Relaxed structures: LaRu2Si2

In LaRu2Si2, one Ru atom in 10 was replaced by Ag, Pt or Au. All runs used one cell of 25 atoms, in which the atoms and the lattice relaxed.

LaRu2Si2 (I4/mmm), relaxed in PBE (VASP):
{"group": "I4/mmm", "cell": {"a": 4.24, "c": 9.979}, "sites": [["La", "2a", 0, 0, 0], ["Ru", "4d", 0, 0.5, 0.25], ["Si", "4e", 0, 0, 0.3611]]}

Ag substituting for Ru in LaRu2Si2 (I4/mmm), 1 in 10, relaxed in PBE (VASP):
{"group": "I-4", "cell": {"a": 9.44, "c": 10.12}, "sites": [["Ag", "2d", 0, 0.5, 0.75], ["La", "2b", 0, 0, 0.5], ["La", "8g", 0.0992, 0.7021, 0.0021], ["Ru", "2c", 0, 0.5, 0.25], ["Ru", "8g", 0.0976, 0.1995, 0.2503], ["Ru", "8g", 0.0989, 0.2049, 0.7501], ["Si", "4e", 0, 0, 0.1385], ["Si", "8g", 0.1019, 0.7002, 0.3619], ["Si", "8g", 0.1049, 0.7109, 0.6278]]}

Pt substituting for Ru in LaRu2Si2 (I4/mmm), 1 in 10, relaxed in PBE (VASP):
{"group": "I-4", "cell": {"a": 9.443, "c": 10.059}, "sites": [["La", "2b", 0, 0, 0.5], ["La", "8g", 0.0995, 0.7014, 0.0012], ["Pt", "2d", 0, 0.5, 0.75], ["Ru", "2c", 0, 0.5, 0.25], ["Ru", "8g", 0.0987, 0.1997, 0.2506], ["Ru", "8g", 0.0993, 0.2031, 0.7494], ["Si", "4e", 0, 0, 0.1391], ["Si", "8g", 0.1011, 0.6997, 0.3621], ["Si", "8g", 0.1024, 0.7047, 0.6327]]}

Au substituting for Ru in LaRu2Si2 (I4/mmm), 1 in 10, relaxed in PBE (VASP):
{"group": "I-4", "cell": {"a": 9.438, "c": 10.111}, "sites": [["Au", "2d", 0, 0.5, 0.75], ["La", "2b", 0, 0, 0.5], ["La", "8g", 0.0992, 0.7021, 0.0021], ["Ru", "2c", 0, 0.5, 0.25], ["Ru", "8g", 0.0977, 0.1995, 0.2503], ["Ru", "8g", 0.099, 0.2047, 0.7498], ["Si", "4e", 0, 0, 0.1387], ["Si", "8g", 0.1018, 0.7, 0.362], ["Si", "8g", 0.1048, 0.7101, 0.6281]]}
